Crystal record: BaSrMgGa2Bi4 (Cm)

This crystal was derived from Sr2MgGa2As4 (C2/m) by replacing 50% of the Sr by Ba in an ordered pattern, then replacing As by Bi.

Method
The geometry is from r2SCAN (VASP, 520 eV cutoff) under symmetry constraints. Values from PBEsol (VASP) and the machine-learned potential SevenNet-l3i5 follow a separate relaxation.

Computing times, on virtual CPUs of a shared Intel Xeon server
Method | k-points | One run
r2SCAN (VASP) | 7×5×7 | not given
r2SCAN (GPAW) | 7×5×7 | 11 min on 8 CPUs
PBEsol (VASP) | 7×5×7 | not given
mBEEF (VASP) | 7×5×7 | not given
HSE06 (VASP) | 4×3×4 | not given
HSEsol (VASP) | 4×3×4 | not given
SevenNet-l3i5 | n/a | under 1 s on 1 CPU
One run is the wall time to compute the 9-atom cell from scratch, at fixed geometry with those k-points, plus any analysis of its bands, orbitals and charges, which differs between methods.

The cell's proportions changed by 24% as it relaxed. The density of states is a broadened average over interpolated bands, and can be 20% or more from the value at the Fermi level itself.

Structure
data_BaSrMgGa2Bi4
_symmetry_space_group_name_H-M 'Cm'
_symmetry_Int_Tables_number 8
_cell_length_a 17.042
_cell_length_b 4.944
_cell_length_c 7.162
_cell_angle_alpha 90
_cell_angle_beta 111.63
_cell_angle_gamma 90
loop_
_atom_site_label
_atom_site_fract_x
_atom_site_fract_y
_atom_site_fract_z
Mg1 0.0011 0 0.999
Ga1 0.6694 0 0.9869
Ga2 0.3295 0 0.0148
Bi1 0.7967 0 0.8017
Bi2 0.1986 0 0.1984
Bi3 0.4977 0 0.7386
Bi4 0.5061 0 0.2585
Ba1 0.8664 0 0.3863
Sr1 0.1346 0 0.6157

Properties
Property | Method and value
Formation energy (eV/atom) | r2SCAN gives −0.561, PBEsol gives −0.500, SevenNet-l3i5 gives −0.453
Volume per atom (Å³) | r2SCAN gives 31.16, PBEsol gives 29.84, SevenNet-l3i5 gives 32.05
Bulk modulus (GPa) | SevenNet-l3i5 gives 28
Density of states at E_F (states/eV per atom) | r2SCAN gives 0.20, PBEsol gives 0.24

It has no band gap in r2SCAN, and the states at the Fermi level are mainly Bi p and Ga s. With 10×6×10 k-points in place of 7×5×7, r2SCAN gives a density of states at E_F of 0.27 states/eV per atom.

Stability
At 0 K, SevenNet-l3i5 finds no imaginary vibration in a supercell of 36 atoms.